Crystal record: PbGe5C2 (P3m1)

This crystal was derived from SnGe5C2 (P3m1; itself made from Ge by substitution) by replacing Sn by Pb.

Method
VASP relaxed the cell in rev-vdW-DF2, with PBE PAW potentials (C, Ge_d, Pb_d), a 520 eV cutoff, Gaussian smearing of 0.1 eV.

Computing times, on virtual CPUs of a shared server
Method | k-points | One run
rev-vdW-DF2 (VASP) | 11×11×1 | not given
r2SCAN (GPAW) | 11×11×1 | 4.4 min on 6 CPUs
One run is the wall time to compute the 16-atom cell from scratch, at fixed geometry with those k-points, plus any analysis of its bands, orbitals and charges, which differs between methods.

A machine-learned potential finds that this structure, once disturbed, distorts and gains at least 20 meV per atom. The density of states is a broadened average over interpolated bands, and can be 20% or more from the value at the Fermi level itself. The formation energy's elemental references include diamond-cubic C.

Properties
Formation energy (eV/atom): rev-vdW-DF2 gives 0.596
Volume per atom (Å³): rev-vdW-DF2 gives 18.91
Density of states within 0.4 eV of E_F (states/eV per atom): rev-vdW-DF2 gives 0.20

It has no band gap in rev-vdW-DF2. Local-orbital vdW-DF in the program SIESTA disagrees on the volume per atom, giving 21.12 Å³.

Stability
In rev-vdW-DF2 it is unstable against its elements.

Structure
The crystal is trigonal (P3m1). Its primitive cell in extended XYZ format, in Å:
16
Lattice="3.537 0 0 -1.7685 3.0631 0 0 0 27.9237" pbc="T T T"
C 0 0 6.76
C 1.768 1.021 9.357
C 0 0 18.686
C 0 2.042 16.095
Ge 0 0 8.741
Ge 0 0 12.488
Ge 0 0 2.348
Ge 0 2.042 6.123
Ge 1.768 1.021 11.362
Ge 0 2.042 3.649
Ge 0 0 20.69
Ge 0 2.042 18.075
Ge 1.768 1.021 21.961
Ge 1.768 1.021 24.469
Pb 0 0 27.386
Pb 0 0 15.199